Relaxed structures: Ge5Si3C4

One point defect at a time was put into Ge5Si3C4: Si-on-C antisite (site 3 of 4); C vacancy (site 4 of 4). The perfect cell has 24 atoms. Its lattice was held, and the atoms relaxed.

A neutral Si-on-C antisite (site 3 of 4) in Ge5Si3C4 (Pm), 24-atom cell, relaxed in PBE (GPAW):
24
Lattice="0 -6.9435 0 6.093 -3.4718 -0.0257 -0.0364 3.4718 8.5492" pbc="T T T"
Ge 5.319 -8.679 0.372
Ge 5.347 -5.208 0.477
Si 1.718 -6.981 0.563
Si 1.718 -3.434 0.563
Si 5.084 -8.679 2.661
Si 5.378 -5.208 2.874
Ge 1.846 -3.301 2.927
Ge 1.846 -0.171 2.927
Si 4.074 -6.924 3.526
Si 4.074 -3.492 3.526
Si 0.905 -5.208 3.749
C 0.944 -1.736 3.798
Ge 0.994 -1.736 5.847
Ge 4.081 -3.455 5.883
Ge 4.081 -0.017 5.883
Ge 0.976 1.736 6.023
C 3.038 -5.208 6.346
C 3.009 -1.736 6.42
C 0.003 -3.47 6.673
C 0.003 -0.002 6.673
C 0.014 -3.458 8.217
C 0.014 -0.014 8.217
Ge 3.002 -5.208 8.309
Ge 2.988 -1.736 8.433

A neutral C vacancy (site 4 of 4) in Ge5Si3C4 (Pm), 24-atom cell, relaxed in PBE (GPAW):
23
Lattice="0 -6.9435 0 6.093 -3.4718 -0.0257 -0.0364 3.4718 8.5492" pbc="T T T"
Ge 5.297 -8.679 0.403
Si 1.757 -7.14 0.546
Ge 5.332 -5.208 0.495
Si 1.757 -3.275 0.546
Si 5.304 -8.679 2.873
Si 5.352 -5.208 2.925
Ge 1.758 -3.453 3.025
Ge 1.758 -0.019 3.025
Si 4.057 -6.933 3.615
Si 4.057 -3.482 3.615
C 0.906 -5.208 3.776
C 0.937 -1.736 3.826
Ge 0.982 -1.736 5.861
Ge 0.897 1.736 5.856
Ge 4.103 -3.387 6.001
Ge 4.103 -0.085 6.001
C 2.994 -1.736 6.48
C -0.001 -3.493 6.664
C -0.001 0.022 6.664
Ge 3.064 -5.208 7.435
C 0.05 -3.508 8.189
C 0.05 0.036 8.189
Ge 2.949 -1.736 8.481
